Relaxed structures: ReNbTe4

Hydrostatic pressure was applied to ReNbTe4. The atoms and the lattice relaxed at each pressure.

ReNbTe4 (P3m1), at 1.5 GPa, spin-polarized, relaxed in rev-vdW-DF2 (VASP):
{"group": "P3m1", "cell": {"a": 3.61, "c": 13.273}, "sites": [["Nb", "1b", "1/3", "2/3", 0.6257], ["Re", "1c", "2/3", "1/3", 0.1245], ["Te", "1a", 0, 0, 0.4859], ["Te", "1a", 0, 0, 0.9935], ["Te", "1b", "1/3", "2/3", 0.2548], ["Te", "1c", "2/3", "1/3", 0.7657]]}

ReNbTe4 (P3m1), at 3 GPa, relaxed in rev-vdW-DF2 (VASP):
{"group": "P3m1", "cell": {"a": 3.534, "c": 13.309}, "sites": [["Nb", "1b", "1/3", "2/3", 0.6261], ["Re", "1c", "2/3", "1/3", 0.1246], ["Te", "1a", 0, 0, 0.4848], ["Te", "1a", 0, 0, 0.9886], ["Te", "1b", "1/3", "2/3", 0.2579], ["Te", "1c", "2/3", "1/3", 0.768]]}

ReNbTe4 (P3m1), at 6 GPa, relaxed in rev-vdW-DF2 (VASP):
{"group": "P3m1", "cell": {"a": 3.479, "c": 13.149}, "sites": [["Nb", "1b", "1/3", "2/3", 0.626], ["Re", "1c", "2/3", "1/3", 0.1251], ["Te", "1a", 0, 0, 0.4822], ["Te", "1a", 0, 0, 0.9851], ["Te", "1b", "1/3", "2/3", 0.2611], ["Te", "1c", "2/3", "1/3", 0.7705]]}
